Relaxed structures from a DFT study of C on B's site in BAs (F-43m)

They can include metastable forms, forms that only their symmetry keeps from distorting, and reference structures, such as a clean host or a free molecule. Many lattices were held, and may come from another functional.

A supercell with the defect (32 As, 31 B and 1 C atoms, charge +1), relaxed in r2SCAN:
64
Lattice="0 9.573 0 -9.573 0 0 0 0 9.573" pbc="T T T"
B -4.787 0 0
C 0 0 0
B -2.385 2.386 0.016
B -4.787 4.787 0
B 0 4.787 0
B -7.188 7.188 0.016
As -8.387 1.187 1.186
As -3.596 1.199 1.198
As -5.988 3.585 1.201
As -1.198 3.596 1.198
As -8.375 5.977 1.198
As -3.585 5.988 1.201
As -5.977 8.375 1.198
As -1.186 8.387 1.186
B -2.385 0.017 2.385
B -4.788 2.395 2.395
B -0.017 2.386 2.385
B -7.178 4.785 2.395
B -2.395 4.788 2.395
B -9.556 7.188 2.385
B -4.785 7.178 2.395
B -7.188 9.557 2.385
As -5.988 1.201 3.585
As -1.198 1.199 3.595
As -8.372 3.585 3.585
As -3.592 3.592 3.591
As -5.981 5.982 3.591
As -1.201 5.988 3.585
As -8.375 8.375 3.596
As -3.585 8.372 3.585
B -4.787 0 4.786
B 0 0 4.786
B -7.178 2.395 4.785
B -2.395 2.395 4.787
B -4.787 4.787 4.786
B 0 4.787 4.786
B -7.178 7.178 4.787
B -2.395 7.178 4.785
As -8.375 1.199 5.977
As -3.585 1.201 5.988
As -5.981 3.592 5.981
As -1.201 3.585 5.988
As -8.372 5.988 5.988
As -3.592 5.982 5.981
As -5.988 8.372 5.988
As -1.198 8.375 5.977
B -7.188 0.017 7.187
B -9.556 2.386 7.187
B -4.785 2.395 7.178
B -7.178 4.788 7.178
B -2.395 4.785 7.178
B -4.788 7.178 7.178
B -0.017 7.188 7.187
B -2.385 9.557 7.187
As -5.977 1.199 8.374
As -1.187 1.187 8.386
As -8.375 3.596 8.374
As -3.585 3.585 8.371
As -5.988 5.988 8.371
As -1.198 5.977 8.374
As -8.387 8.387 8.386
As -3.596 8.375 8.374
B -7.188 2.386 9.556
B -2.385 7.188 9.556

A supercell with the defect (108 As, 107 B and 1 C atoms, charge +1), relaxed in r2SCAN:
216
Lattice="0 14.3596 0 -14.3596 0 0 0 0 14.3596" pbc="T T T"
B -9.571 0 0
B -4.789 0 0
C -0.001 -0.001 0.001
B -7.179 2.394 0
B -2.383 2.384 0.017
B -4.781 4.782 0.003
B 0 4.789 0
B -11.966 7.18 0
B -7.18 7.18 -0.001
B -2.393 7.18 0
B -9.578 9.578 0.003
B 0 9.571 0
B -11.976 11.976 0.017
B -7.18 11.966 0
As -13.174 1.186 1.185
As -8.375 1.197 1.197
As -3.597 1.198 1.199
As -10.777 3.583 1.2
As -5.984 3.59 1.197
As -1.199 3.597 1.199
As -13.163 5.984 1.197
As -8.379 5.98 1.198
As -3.59 5.984 1.197
As -10.77 8.375 1.197
As -5.981 8.378 1.198
As -1.197 8.375 1.197
As -13.162 10.762 1.199
As -8.376 10.769 1.197
As -3.584 10.776 1.2
As -10.763 13.161 1.199
As -5.985 13.162 1.197
As -1.186 13.173 1.186
B -7.18 0 2.393
B -2.384 0.017 2.384
B -9.574 2.392 2.391
B -4.789 2.397 2.396
B -0.017 2.384 2.383
B -11.968 4.786 2.391
B -7.18 4.787 2.393
B -2.396 4.789 2.396
B -9.573 7.179 2.393
B -4.786 7.18 2.393
B 0 7.18 2.393
B -11.963 9.571 2.396
B -7.179 9.573 2.393
B -2.392 9.574 2.392
B -14.343 11.976 2.384
B -9.57 11.963 2.396
B -4.786 11.968 2.392
B -11.976 14.343 2.383
As -10.777 1.199 3.582
As -5.984 1.197 3.59
As -1.199 1.198 3.597
As -13.16 3.582 3.583
As -8.378 3.59 3.59
As -3.592 3.592 3.592
As -10.77 5.982 3.59
As -5.984 5.983 3.591
As -1.197 5.984 3.59
As -13.163 8.375 3.59
As -8.376 8.375 3.591
As -3.59 8.377 3.59
As -10.768 10.767 3.592
As -5.983 10.769 3.59
As -1.2 10.776 3.584
As -13.162 13.161 3.597
As -8.376 13.162 3.59
As -3.584 13.159 3.584
B -4.782 0.003 4.782
B 0 0 4.789
B -11.968 2.392 4.785
B -7.18 2.393 4.786
B -2.396 2.396 4.789
B -9.573 4.787 4.786
B -4.788 4.788 4.788
B -0.003 4.782 4.781
B -11.966 7.179 4.786
B -7.18 7.18 4.787
B -2.393 7.18 4.786
B -14.356 9.578 4.782
B -9.572 9.572 4.788
B -4.786 9.573 4.786
B -11.963 11.963 4.789
B -7.179 11.966 4.786
B -2.392 11.968 4.786
B -9.578 14.357 4.781
As -13.163 1.197 5.984
As -8.379 1.197 5.981
As -3.59 1.197 5.984
As -10.77 3.59 5.982
As -5.984 3.59 5.984
As -1.197 3.59 5.984
As -13.163 5.98 5.981
As -8.377 5.983 5.983
As -3.591 5.983 5.984
As -10.77 8.375 5.984
As -5.984 8.376 5.984
As -1.198 8.378 5.981
As -13.163 10.769 5.984
As -8.376 10.769 5.984
As -3.59 10.769 5.983
As -10.77 13.162 5.984
As -5.981 13.162 5.981
As -1.197 13.162 5.985
B -11.966 0 7.179
B -7.18 0.001 7.18
B -2.393 0 7.18
B -9.573 2.394 7.178
B -4.786 2.393 7.18
B 0 2.394 7.179
B -11.966 4.787 7.178
B -7.179 4.787 7.179
B -2.393 4.787 7.18
B -9.572 7.18 7.179
B -4.787 7.18 7.18
B 0.001 7.18 7.18
B -11.966 9.573 7.18
B -7.18 9.573 7.18
B -2.393 9.573 7.179
B -9.573 11.967 7.18
B -4.786 11.966 7.179
B 0 11.966 7.18
As -10.77 1.197 8.375
As -5.981 1.197 8.379
As -1.197 1.197 8.375
As -13.162 3.59 8.375
As -8.376 3.59 8.376
As -3.59 3.59 8.378
As -10.769 5.984 8.376
As -5.983 5.983 8.377
As -1.198 5.98 8.379
As -13.163 8.379 8.379
As -8.377 8.376 8.377
As -3.591 8.375 8.376
As -10.77 10.77 8.378
As -5.984 10.769 8.376
As -1.197 10.769 8.376
As -13.163 13.163 8.375
As -8.379 13.162 8.379
As -3.59 13.162 8.376
B -9.577 0.004 9.577
B 0 0 9.571
B -11.962 2.397 9.57
B -7.178 2.394 9.573
B -2.391 2.392 9.574
B -14.356 4.782 9.577
B -9.571 4.788 9.571
B -4.786 4.787 9.573
B -11.966 7.181 9.573
B -7.179 7.18 9.572
B -2.393 7.179 9.573
B -9.573 9.574 9.573
B -4.788 9.572 9.572
B -0.003 9.578 9.578
B -11.968 11.968 9.574
B -7.18 11.967 9.573
B -2.396 11.963 9.57
B -4.781 14.357 9.578
As -13.161 1.199 10.762
As -8.375 1.197 10.77
As -3.583 1.199 10.777
As -10.767 3.592 10.767
As -5.982 3.59 10.77
As -1.2 3.583 10.777
As -13.162 5.984 10.77
As -8.376 5.984 10.769
As -3.59 5.982 10.77
As -10.77 8.377 10.77
As -5.984 8.375 10.77
As -1.197 8.375 10.77
As -13.16 10.777 10.777
As -8.378 10.77 10.77
As -3.592 10.767 10.768
As -10.777 13.16 10.777
As -5.984 13.162 10.77
As -1.199 13.161 10.763
B -11.975 0.018 11.975
B -7.179 0 11.966
B -14.342 2.384 11.975
B -9.57 2.397 11.962
B -4.785 2.392 11.968
B -11.962 4.79 11.962
B -7.178 4.787 11.966
B -2.391 4.786 11.968
B -9.573 7.181 11.966
B -4.786 7.179 11.966
B 0 7.18 11.966
B -11.968 9.575 11.968
B -7.18 9.573 11.966
B -2.396 9.571 11.963
B -9.574 11.968 11.968
B -4.789 11.963 11.963
B -0.017 11.976 11.976
B -2.383 14.343 11.976
As -10.762 1.199 13.161
As -5.984 1.197 13.163
As -1.185 1.186 13.174
As -13.161 3.597 13.161
As -8.375 3.59 13.162
As -3.582 3.582 13.16
As -10.77 5.984 13.162
As -5.981 5.98 13.163
As -1.197 5.984 13.163
As -13.163 8.375 13.163
As -8.379 8.379 13.163
As -3.59 8.375 13.163
As -10.777 10.777 13.16
As -5.984 10.769 13.163
As -1.199 10.762 13.162
As -13.174 13.175 13.174
As -8.375 13.163 13.163
As -3.597 13.161 13.162
B -11.975 2.384 14.342
B -2.384 11.976 14.343
B -9.577 4.782 14.356
B -4.782 9.578 14.356

A supercell with the defect (32 As, 31 B and 1 C atoms, charge +1), relaxed in HSE06 with r2SCAN's correction to the forces for the k-mesh:
64
Lattice="0 9.5368 0 -9.5368 0 0 0 0 9.5368" pbc="T T T"
B -2.375 2.377 0.015
B -4.767 4.769 -0.001
B -7.16 7.162 0.015
As -8.359 1.178 1.181
As -3.583 1.193 1.195
As -5.967 3.57 1.197
As -1.195 3.581 1.195
As -8.344 5.954 1.195
As -3.572 5.965 1.197
As -5.956 8.342 1.195
As -1.18 8.356 1.181
B -2.375 0.017 2.375
B -4.769 2.387 2.385
B -0.015 2.377 2.375
B -7.15 4.768 2.385
B -2.385 4.771 2.385
B -9.52 7.162 2.375
B -4.766 7.152 2.385
B -7.16 9.522 2.375
As -5.967 1.195 3.572
As -1.195 1.193 3.583
As -8.341 3.57 3.572
As -3.579 3.577 3.579
As -5.96 5.958 3.579
As -1.197 5.965 3.572
As -8.344 8.342 3.583
As -3.572 8.34 3.572
B -9.536 0.001 4.767
B -4.767 0.001 4.767
B -7.15 2.387 4.766
B -2.385 2.387 4.769
B -4.767 4.77 4.767
B 0.001 4.769 4.767
B -7.15 7.152 4.769
B -2.385 7.152 4.766
As -8.344 1.193 5.956
As -3.572 1.195 5.967
As -5.96 3.577 5.96
As -1.197 3.57 5.967
As -8.341 5.964 5.967
As -3.579 5.958 5.96
As -5.967 8.339 5.967
As -1.195 8.342 5.956
B -4.766 2.387 7.15
B -7.15 4.77 7.15
B -2.385 4.768 7.15
B -4.769 7.152 7.15
B -7.16 0.017 7.16
B -9.52 2.376 7.16
B -0.015 7.162 7.16
B -2.375 9.522 7.16
As -5.956 1.193 8.344
As -8.344 3.581 8.344
As -3.572 3.57 8.341
As -5.967 5.964 8.341
As -1.195 5.954 8.344
As -3.583 8.342 8.344
As -1.181 1.178 8.358
As -8.358 8.356 8.358
C -9.536 0.001 9.535
B -4.767 0.001 9.536
B -7.16 2.376 9.52
B -9.536 4.769 9.536
B -2.375 7.162 9.52

A supercell with the defect (32 As, 31 B and 1 C atoms, charge +1), relaxed in PBEsol with r2SCAN's correction to the forces for the k-mesh:
64
Lattice="0 9.5552 0 -9.5552 0 0 0 0 9.5552" pbc="T T T"
C 0.001 0.001 -0.001
B -2.38 2.382 0.015
B -7.174 7.175 0.015
As -8.372 1.183 1.186
As -3.59 1.195 1.197
As -5.978 3.577 1.2
As -1.197 3.588 1.197
As -8.36 5.965 1.197
As -3.579 5.976 1.2
As -5.967 8.358 1.197
As -1.185 8.37 1.185
B -2.38 0.017 2.38
B -4.778 2.391 2.39
B -0.015 2.382 2.38
B -7.164 4.777 2.39
B -2.39 4.78 2.39
B -9.538 7.175 2.38
B -4.776 7.166 2.39
B -7.174 9.54 2.38
As -5.978 1.198 3.579
As -1.197 1.195 3.59
As -8.357 3.577 3.579
As -3.586 3.584 3.586
As -5.971 5.969 3.586
As -1.2 5.976 3.579
As -8.36 8.358 3.591
As -3.579 8.355 3.579
B -9.554 0.001 4.777
B -4.777 0.001 4.777
B -7.164 2.391 4.776
B -2.39 2.392 4.778
B -9.554 4.779 4.777
B -4.777 4.779 4.777
B -7.164 7.166 4.778
B -2.39 7.166 4.776
As -8.36 1.195 5.967
As -3.579 1.198 5.978
As -5.971 3.584 5.971
As -1.2 3.577 5.978
As -8.357 5.976 5.978
As -3.586 5.969 5.971
As -5.978 8.355 5.978
As -1.197 8.358 5.967
B -7.174 0.017 7.174
B -9.539 2.382 7.174
B -4.776 2.391 7.164
B -7.164 4.78 7.164
B -2.39 4.777 7.164
B -4.778 7.166 7.164
B -0.015 7.175 7.174
B -2.38 9.54 7.174
As -5.967 1.195 8.36
As -1.186 1.183 8.372
As -8.36 3.588 8.36
As -3.579 3.577 8.357
As -5.978 5.976 8.357
As -1.197 5.965 8.36
As -8.372 8.37 8.372
As -3.59 8.358 8.36
B -7.174 2.382 9.539
B -2.38 7.176 9.538
B -4.777 0.001 9.554
B -9.554 4.779 9.554
B -4.777 4.779 9.554
